Relaxed structures: InGaPAs

The amount of Sn in InGaPAs was varied, by putting it in place of one In atom in cells of 32 and 16 atoms. In each cell the atoms and the lattice relaxed.

Sn substituting for In in InGaPAs (Pmm2), 12.5% Sn, relaxed in PBE (VASP):
{"group": "Fmm2", "cell": {"a": 16.575, "b": 16.587, "c": 11.773}, "sites": [["As", "8c", 0, 0.1254, 0.6154], ["As", "8c", 0, 0.1262, 0.1148], ["As", "16e", 0.2493, 0.125, 0.6149], ["Ga", "16e", 0.1242, 0.1266, 0.4956], ["Ga", "16e", 0.1267, 0.1241, 0.9949], ["In", "4a", 0, 0, 0.7544], ["In", "8b", 0.25, 0.25, 0.2545], ["In", "8c", 0, 0.249, 0.757], ["In", "8d", 0.2495, 0, 0.7532], ["P", "8d", 0.1246, 0, 0.385], ["P", "8d", 0.1252, 0, 0.8847], ["P", "16e", 0.1252, 0.2492, 0.8855], ["Sn", "4a", 0, 0, 0.2533]]}

Sn substituting for In in InGaPAs (Pmm2), 25% Sn, relaxed in PBE (VASP):
16
Lattice="0 8.2914 0 -8.3203 0 0 4.1602 4.1457 5.9171" pbc="T T T"
As 0 2.104 1.34
As 0 6.188 1.34
As -4.16 2.08 1.367
As -4.16 6.211 1.367
In -4.16 4.146 3.016
In -4.16 8.291 2.992
Sn 0 8.291 3.004
In 0 4.146 3.05
P -2.089 4.146 4.554
P 2.089 4.146 4.554
P -2.096 8.291 4.569
P 2.096 8.291 4.569
Ga -2.055 6.199 5.862
Ga 2.055 6.199 5.862
Ga -2.055 10.384 5.862
Ga 2.055 10.384 5.862
